Computed properties of MgLaCu (Cmcm)

This crystal was built from MgYCu (Cmcm) by replacing Y by La.

We optimised the atoms and lattice with plane-wave r2SCAN, keeping the symmetry. For comparison we relaxed it with the hybrid HSE06.

Computing times, on virtual CPUs of a shared Intel Xeon server
Method | k-points | One run
r2SCAN | 9×9×6 | 2 min on 1 CPU
r2SCAN+SOC | 9×9×6 | 2.9 min on 2 CPUs
HSE06 | 7×7×5 | 1.8 min on 4 CPUs
HISS+SOC | 7×7×5 | 6.5 min on 16 CPUs
One run is the wall time to compute the 6-atom cell from scratch, at fixed geometry with those k-points, plus any analysis of its bands, orbitals and charges, which differs between methods.

The plasma energy is the unscreened one, from the bands' slopes on the Fermi surface, which was sampled on a fine grid of its own, and not on the k-mesh. It is not the plasmon's energy, which is shifted by transitions between bands. Among metals that have been measured, Drude fits to optical data mostly come within 10% of such values for simple and noble metals. They are up to about 40% lower for transition metals and their compounds, and lower still for strongly correlated ones. The mean over directions is a root mean square. The resistivity is only the part that phonons cause in a perfect, ordered crystal, by the Boltzmann equation with harmonic phonons and no thermal expansion. In tests, half of 74 compounds measured 1.1 to 2 times r2SCAN's value, or 1.2 to 2.1 times PBEsol's, in part from their defects. A quarter measured more, carbides often several times as much, and a few about a third less than was computed. The mean over directions is the inverse of the mean conductivity, and is near a polycrystal's value. HSE06 tends to make a metal's bands too wide and its moments too large, so a GGA is often nearer to measurement.

Property | Method and value
Formation energy (eV/atom) | r2SCAN gives −0.131, HSE06 gives −0.167
Volume per atom (Å³) | r2SCAN gives 23.75, HSE06 gives 24.44
Resistivity from phonons at 300 K (mean over directions), in μΩ cm | r2SCAN gives 53.5
Drude plasma energy (mean over directions), in eV | r2SCAN gives 3.59

It has no band gap in r2SCAN. It has none in HSE06 or HISS+SOC either.

A sample of this composition has been made, with a cell that fits P-62m (quoted by Stein et al., 2017).

At 0 K, r2SCAN finds no imaginary vibration in a supercell of 108 atoms.

The crystal is orthorhombic (Cmcm). Its primitive cell in POSCAR format:
MgLaCu
1.0
2.3291 -5.375 0
2.3291 5.375 0
0 0 5.6914
Mg Cu La
2 2 2
Direct
0 0 0
0 0 0.5
0.4143 0.5857 0.25
0.5857 0.4143 0.75
0.7004 0.2996 0.25
0.2996 0.7004 0.75